In4Te2SeS (Fmm2)

The starting structure is that of InTe (I4/mcm), with 1/4 of the Te replaced by S and 1/4 of the Te replaced by Se in one ordered arrangement.

How was it computed?
PBEsol: plane-wave DFT (Quantum ESPRESSO), gave the structure
PET-OMAD-S: machine-learned potential, relaxed for itself
PBE: plane-wave DFT (VASP), relaxed for itself

Computing times, on virtual CPUs of a shared server
Method | k-points | One run
PBEsol (Quantum ESPRESSO) | 5×5×5 | 3.3 min on 4 CPUs
PBE (VASP) | 5×5×5 | not given
mBJ (VASP) | 5×5×5 | not given
PET-OMAD-S | n/a | under 1 s on 1 CPU
One run is the wall time to compute the 8-atom cell from scratch, at fixed geometry with those k-points, plus any analysis of its bands, orbitals and charges, which differs between methods.

A machine-learned potential finds that this structure, once disturbed, distorts and gains at least 11 meV per atom. The formation energy's elemental references include the S8 molecule.

What does the calculation predict?
Property | PBEsol | PET-OMAD-S | PBE
Formation energy (eV/atom) | −0.317 | −0.327 | −0.345
Volume per atom (Å³) | 28.26 | 28.28 | 31.29

It has no band gap in PBEsol.

What is known of its stability?
At 0 K, PET-OMAD-S finds it unstable, with imaginary vibration at the zone centre (down to 28i cm⁻¹).

Where are the atoms?
The crystal is orthorhombic (Fmm2). Its primitive cell in JSON:
{"lattice_angstrom": [[0.0, 5.7007, 5.7535], [3.447, 0.0, 5.7535], [3.447, 5.7007, 0.0]], "species": ["S", "Se", "In", "In", "In", "In", "Te", "Te"], "fractional": [[0.3333, 0.3333, 0.6667], [0.6778, 0.6778, 0.3222], [0.7481, 0.7481, 0.7519], [0.2481, 0.2481, 0.2519], [0.2608, 0.7348, 0.7392], [0.7348, 0.2608, 0.2652], [0.1867, 0.8104, 0.1896], [0.8104, 0.1867, 0.8133]]}